Computed properties of VNb2Si2C5 (P3m1)

This crystal was derived from ZrNb2Si2C5 (P3m1; itself made from SiC by substitution) by rearranging the Si and Zr atoms into a pattern of space group P3m1, then replacing Zr by V.

r2SCAN: meta-GGA DFT (VASP), gave the structure
PBEsol: plane-wave DFT (VASP), relaxed for itself
RPA@r2SCAN: random-phase approximation (VASP), at the r2SCAN geometry

Computing times, on virtual CPUs of a shared Intel Xeon server
Method | k-points | One run
r2SCAN (VASP) | 11×11×2 | not given
r2SCAN (GPAW) | 11×11×2 | 3.1 min on 4 CPUs
PBEsol (VASP) | 11×11×2 | not given
MS2 (VASP) | 11×11×2 | not given
RPA@r2SCAN (VASP) | n/a | not given
One run is the wall time to compute the 10-atom cell from scratch, at fixed geometry with those k-points, plus any analysis of its bands, orbitals and charges, which differs between methods. The RPA's time for a cell covers about twenty starts of its program, on the primitive cell and several k-meshes, which count as one run.

A machine-learned potential finds that this structure, once disturbed, distorts and gains at least 137 meV per atom. The formation energy's elemental references include diamond-cubic C. The RPA's numerical error is about 5 meV per atom in a crystal with a clear gap and 15 in one without, or at times three times that, so it doesn't resolve smaller differences. The density of states is a broadened average over interpolated bands, and can be 20% or more from the value at the Fermi level itself.

The crystal is trigonal, P3m1 (No. 156), with a = 3.211 Å, c = 13.532 Å. Its sites are C 1a (0, 0, 0.9440), 1c (2/3, 1/3, 0.3469), 1b (1/3, 2/3, 0.1257), 1a (0, 0, 0.5777), 1b (1/3, 2/3, 0.7558); V 1a (0, 0, 0.7976); Si 1b (1/3, 2/3, 0.9868), 1b (1/3, 2/3, 0.6102); Nb 1a (0, 0, 0.4112), 1c (2/3, 1/3, 0.1941).

Property | r2SCAN | PBEsol | RPA@r2SCAN
Formation energy (eV/atom) | −0.012 | 0.115 | 0.115
Volume per atom (Å³) | 12.08 | 11.92 | n/a
Density of states at E_F (states/eV per atom) | 0.53 | 0.53 | n/a

It has no band gap in r2SCAN, and the states at the Fermi level are mainly Nb d and V d.

At 0 K, the machine-learned potential PET-OMat-S finds it unstable against strain.